Relaxed structures: Ca3Sr

One point defect at a time was put into Ca3Sr: Sr vacancy; C interstitial. The perfect cell has 32 atoms. Its lattice was held, and the atoms relaxed.

A neutral Sr vacancy in Ca3Sr (Pm-3m), 32-atom cell, relaxed in r2SCAN (VASP):
{"group": "Pm-3m", "cell": {"a": 11.419}, "sites": [["Ca", "12i", 0, 0.2475, 0.2475], ["Ca", "12j", 0.2484, 0.2484, 0.5], ["Sr", "1b", 0.5, 0.5, 0.5], ["Sr", "3c", 0, 0.5, 0.5], ["Sr", "3d", 0, 0, 0.5]]}

A neutral Sr vacancy in Ca3Sr (Pm-3m), 32-atom cell, relaxed in PBEsol (VASP):
{"group": "Pm-3m", "cell": {"a": 11.144}, "sites": [["Ca", "12i", 0, 0.2472, 0.2472], ["Ca", "12j", 0.2485, 0.2485, 0.5], ["Sr", "1b", 0.5, 0.5, 0.5], ["Sr", "3c", 0, 0.5, 0.5], ["Sr", "3d", 0, 0, 0.5]]}

A neutral C interstitial in Ca3Sr (Pm-3m), 32-atom cell, relaxed in r2SCAN (VASP):
{"group": "Pm-3m", "cell": {"a": 11.419}, "sites": [["C", "1a", 0, 0, 0], ["Ca", "6e", 0, 0, 0.2251], ["Ca", "6f", 0.2489, 0.5, 0.5], ["Ca", "12h", 0, 0.2465, 0.5], ["Sr", "8g", 0.252, 0.252, 0.252]]}

A neutral C interstitial in Ca3Sr (Pm-3m), 32-atom cell, relaxed in PBEsol (VASP):
{"group": "Pm-3m", "cell": {"a": 11.144}, "sites": [["C", "1a", 0, 0, 0], ["Ca", "6e", 0, 0, 0.2273], ["Ca", "6f", 0.2494, 0.5, 0.5], ["Ca", "12h", 0, 0.2473, 0.5], ["Sr", "8g", 0.2518, 0.2518, 0.2518]]}
